Relaxed structures: CaScGa

In CaScGa, one Ga atom in 8 was replaced by Al or Ge. All runs used one cell of 24 atoms, in which the atoms and the lattice relaxed.

CaScGa (P4/nmm), relaxed in r2SCAN:
{"group": "P4/nmm", "origin": 2, "cell": {"a": 4.763, "c": 6.952}, "sites": [["Ca", "2c", 0.25, 0.25, 0.3616], ["Ga", "2c", 0.25, 0.25, 0.794], ["Sc", "2a", 0.25, 0.75, 0]]}

Al substituting for Ga in CaScGa (P4/nmm), 1 in 8, relaxed in r2SCAN:
{"group": "I4mm", "cell": {"a": 9.534, "c": 14.004}, "sites": [["Al", "2a", 0, 0, 0.393], ["Ca", "2a", 0, 0, 0.1738], ["Ca", "2a", 0, 0, 0.6813], ["Ca", "4b", 0, 0.5, 0.1816], ["Ca", "8c", 0.249, 0.249, 0.3197], ["Ga", "2a", 0, 0, 0.8973], ["Ga", "4b", 0, 0.5, 0.3967], ["Ga", "8c", 0.249, 0.249, 0.1034], ["Sc", "8d", 0, 0.2506, 0.999], ["Sc", "8d", 0, 0.2522, 0.5024]]}

Al substituting for Ga in CaScGa (P4/nmm), 1 in 8, relaxed in PBEsol:
{"group": "I4mm", "cell": {"a": 9.225, "c": 14.379}, "sites": [["Al", "2a", 0, 0, 0.3874], ["Ca", "2a", 0, 0, 0.1737], ["Ca", "2a", 0, 0, 0.6794], ["Ca", "4b", 0, 0.5, 0.1797], ["Ca", "8c", 0.2495, 0.2495, 0.8211], ["Ga", "2a", 0, 0, 0.8916], ["Ga", "4b", 0, 0.5, 0.3911], ["Ga", "8c", 0.2492, 0.2492, 0.1091], ["Sc", "8d", 0, 0.2505, 0.9993], ["Sc", "8d", 0, 0.2517, 0.502]]}

Ge substituting for Ga in CaScGa (P4/nmm), 1 in 8, relaxed in r2SCAN:
{"group": "I4mm", "cell": {"a": 9.463, "c": 14.03}, "sites": [["Ca", "2a", 0, 0, 0.1804], ["Ca", "2a", 0, 0, 0.6801], ["Ca", "4b", 0, 0.5, 0.1801], ["Ca", "8c", 0.2473, 0.2473, 0.8194], ["Ga", "2a", 0, 0, 0.8949], ["Ga", "4b", 0, 0.5, 0.3939], ["Ga", "8c", 0.2491, 0.2491, 0.6043], ["Ge", "2a", 0, 0, 0.3988], ["Sc", "8d", 0, 0.2499, 0], ["Sc", "8d", 0, 0.2528, 0.5007]]}

Ge substituting for Ga in CaScGa (P4/nmm), 1 in 8, relaxed in PBEsol:
{"group": "I4mm", "cell": {"a": 9.281, "c": 14.102}, "sites": [["Ca", "2a", 0, 0, 0.1794], ["Ca", "2a", 0, 0, 0.68], ["Ca", "4b", 0, 0.5, 0.1792], ["Ca", "8c", 0.2491, 0.2491, 0.8203], ["Ga", "2a", 0, 0, 0.8926], ["Ga", "4b", 0, 0.5, 0.3912], ["Ga", "8c", 0.2493, 0.2493, 0.607], ["Ge", "2a", 0, 0, 0.3958], ["Sc", "8d", 0, 0.2501, 0.9998], ["Sc", "8d", 0, 0.2526, 0.5007]]}
